Relaxed structures: LiTaO3

In LiTaO3, every Li atom was replaced by H, Na, K or Ag. Each began in the structure of LiTaO3, and the atoms and the lattice relaxed within its symmetry.

LiTaO3 (R3c), relaxed in BLYP (VASP):
{"group": "R3c", "cell": {"a": 5.239, "c": 14.071}, "sites": [["Li", "6a", 0, 0, 0.212], ["O", "18b", 0.0081, 0.3824, 0.7554], ["Ta", "6a", 0, 0, 0.4919]]}

HTaO3 (R-3c), unstable to distortion according to a learned potential, relaxed in r2SCAN (our DFT code):
{"group": "R-3c", "cell": {"a": 4.648, "c": 14.295}, "sites": [["H", "6a", 0, 0, 0.25], ["O", "18e", 0, 0.3142, 0.75], ["Ta", "6b", 0, 0, 0]]}

HTaO3 (R-3c), unstable to distortion according to a learned potential, relaxed in BLYP (VASP):
{"group": "R-3c", "cell": {"a": 4.729, "c": 14.587}, "sites": [["H", "6a", 0, 0, 0.25], ["O", "18e", 0, 0.3154, 0.25], ["Ta", "6b", 0, 0, 0]]}

HTaO3 (R-3c), unstable to distortion according to a learned potential, relaxed in LAK (VASP):
{"group": "R-3c", "cell": {"a": 4.68, "c": 14.416}, "sites": [["H", "6a", 0, 0, 0.25], ["O", "18e", 0, 0.3148, 0.75], ["Ta", "6b", 0, 0, 0]]}

NaTaO3 (R3c), relaxed in BLYP (VASP):
{"group": "R3c", "cell": {"a": 5.582, "c": 13.927}, "sites": [["Na", "6a", 0, 0, 0.2683], ["O", "18b", 0.1052, 0.3358, 0.5838], ["Ta", "6a", 0, 0, 0.009]]}

NaTaO3 (R3c), relaxed in LAK (VASP):
{"group": "R3c", "cell": {"a": 5.489, "c": 13.789}, "sites": [["Na", "6a", 0, 0, 0.2739], ["O", "18b", 0.0958, 0.3375, 0.5815], ["Ta", "6a", 0, 0, 0.0104]]}

KTaO3 (Pm-3m), relaxed in BLYP (VASP):
{"group": "Pm-3m", "cell": {"a": 4.065}, "sites": [["K", "1a", 0, 0, 0], ["O", "3c", 0, 0.5, 0.5], ["Ta", "1b", 0.5, 0.5, 0.5]]}

AgTaO3 (R-3c), relaxed in BLYP (VASP):
{"group": "R-3c", "cell": {"a": 5.634, "c": 14.069}, "sites": [["Ag", "6a", 0, 0, 0.25], ["O", "18e", 0, 0.4459, 0.25], ["Ta", "6b", 0, 0, 0]]}

AgTaO3 (R-3c), relaxed in LAK (VASP):
{"group": "R-3c", "cell": {"a": 5.597, "c": 13.852}, "sites": [["Ag", "6a", 0, 0, 0.25], ["O", "18e", 0, 0.4527, 0.25], ["Ta", "6b", 0, 0, 0]]}
